Relaxed structures: TaW4Mo

In TaW4Mo, every Mo atom was replaced by Nb or Ru. Each began in the structure of TaW4Mo, and the atoms and the lattice relaxed within its symmetry.

TaW4Mo (P-3m1), relaxed in BLYP (VASP):
{"group": "P-3m1", "cell": {"a": 4.584, "c": 5.576}, "sites": [["Mo", "1b", 0, 0, 0.5], ["Ta", "1a", 0, 0, 0], ["W", "2d", "1/3", "2/3", 0.1694], ["W", "2d", "1/3", "2/3", 0.6676]]}

TaW4Mo (P-3m1), relaxed in LAK (VASP):
{"group": "P-3m1", "cell": {"a": 4.57, "c": 5.566}, "sites": [["Mo", "1b", 0, 0, 0.5], ["Ta", "1a", 0, 0, 0], ["W", "2d", "1/3", "2/3", 0.1693], ["W", "2d", "1/3", "2/3", 0.6678]]}

TaW4Mo (P-3m1), relaxed in rMS-RPBEl (VASP):
{"group": "P-3m1", "cell": {"a": 4.503, "c": 5.479}, "sites": [["Mo", "1b", 0, 0, 0.5], ["Ta", "1a", 0, 0, 0], ["W", "2d", "1/3", "2/3", 0.1686], ["W", "2d", "1/3", "2/3", 0.6669]]}

TaW4Mo (P-3m1), relaxed in HISS (our DFT code):
{"group": "P-3m1", "cell": {"a": 4.486, "c": 5.485}, "sites": [["Mo", "1b", 0, 0, 0.5], ["Ta", "1a", 0, 0, 0], ["W", "2d", "1/3", "2/3", 0.1683], ["W", "2d", "1/3", "2/3", 0.6675]]}

TaW4Mo (P-3m1), relaxed in HSE06 (our DFT code) (doubtful: differences from other cells or methods may come from unequal k-meshes, smearings or other settings):
{"group": "P-3m1", "cell": {"a": 4.491, "c": 5.504}, "sites": [["Mo", "1b", 0, 0, 0.5], ["Ta", "1a", 0, 0, 0], ["W", "2d", "1/3", "2/3", 0.1685], ["W", "2d", "1/3", "2/3", 0.6673]]}

TaW4Mo (P-3m1), relaxed in WC (SIESTA):
{"group": "P-3m1", "cell": {"a": 4.502, "c": 5.483}, "sites": [["Mo", "1b", 0, 0, 0.5], ["Ta", "1a", 0, 0, 0], ["W", "2d", "1/3", "2/3", 0.1686], ["W", "2d", "1/3", "2/3", 0.6669]]}

TaW4Nb (P-3m1), relaxed in BLYP (VASP):
{"group": "P-3m1", "cell": {"a": 4.603, "c": 5.655}, "sites": [["Nb", "1b", 0, 0, 0.5], ["Ta", "1a", 0, 0, 0], ["W", "2d", "1/3", "2/3", 0.1697], ["W", "2d", "1/3", "2/3", 0.6709]]}

TaW4Nb (P-3m1), relaxed in HSE06 (our DFT code) (doubtful: differences from other cells or methods may come from unequal k-meshes, smearings or other settings):
{"group": "P-3m1", "cell": {"a": 4.528, "c": 5.533}, "sites": [["Nb", "1b", 0, 0, 0.5], ["Ta", "1a", 0, 0, 0], ["W", "2d", "1/3", "2/3", 0.1698], ["W", "2d", "1/3", "2/3", 0.6701]]}

TaW4Ru (P-3m1), relaxed in PBEsol (our DFT code):
{"group": "P-3m1", "cell": {"a": 4.472, "c": 5.408}, "sites": [["Ru", "1b", 0, 0, 0.5], ["Ta", "1a", 0, 0, 0], ["W", "2d", "1/3", "2/3", 0.1724], ["W", "2d", "1/3", "2/3", 0.6693]]}

TaW4Ru (P-3m1), relaxed in BLYP (VASP):
{"group": "P-3m1", "cell": {"a": 4.574, "c": 5.515}, "sites": [["Ru", "1b", 0, 0, 0.5], ["Ta", "1a", 0, 0, 0], ["W", "2d", "1/3", "2/3", 0.1735], ["W", "2d", "1/3", "2/3", 0.6716]]}

TaW4Ru (P-3m1), relaxed in LAK (VASP):
{"group": "P-3m1", "cell": {"a": 4.552, "c": 5.501}, "sites": [["Ru", "1b", 0, 0, 0.5], ["Ta", "1a", 0, 0, 0], ["W", "2d", "1/3", "2/3", 0.1737], ["W", "2d", "1/3", "2/3", 0.6705]]}

TaW4Ru (P-3m1), relaxed in rMS-RPBEl (VASP):
{"group": "P-3m1", "cell": {"a": 4.485, "c": 5.426}, "sites": [["Ru", "1b", 0, 0, 0.5], ["Ta", "1a", 0, 0, 0], ["W", "2d", "1/3", "2/3", 0.1724], ["W", "2d", "1/3", "2/3", 0.6696]]}

TaW4Ru (P-3m1), relaxed in HISS (our DFT code):
{"group": "P-3m1", "cell": {"a": 4.47, "c": 5.418}, "sites": [["Ru", "1b", 0, 0, 0.5], ["Ta", "1a", 0, 0, 0], ["W", "2d", "1/3", "2/3", 0.1732], ["W", "2d", "1/3", "2/3", 0.6709]]}

TaW4Ru (P-3m1), relaxed in HSE06 (our DFT code):
{"group": "P-3m1", "cell": {"a": 4.48, "c": 5.431}, "sites": [["Ru", "1b", 0, 0, 0.5], ["Ta", "1a", 0, 0, 0], ["W", "2d", "1/3", "2/3", 0.1731], ["W", "2d", "1/3", "2/3", 0.6706]]}

TaW4Ru (P-3m1), relaxed in WC (SIESTA):
{"group": "P-3m1", "cell": {"a": 4.487, "c": 5.428}, "sites": [["Ru", "1b", 0, 0, 0.5], ["Ta", "1a", 0, 0, 0], ["W", "2d", "1/3", "2/3", 0.1724], ["W", "2d", "1/3", "2/3", 0.6695]]}
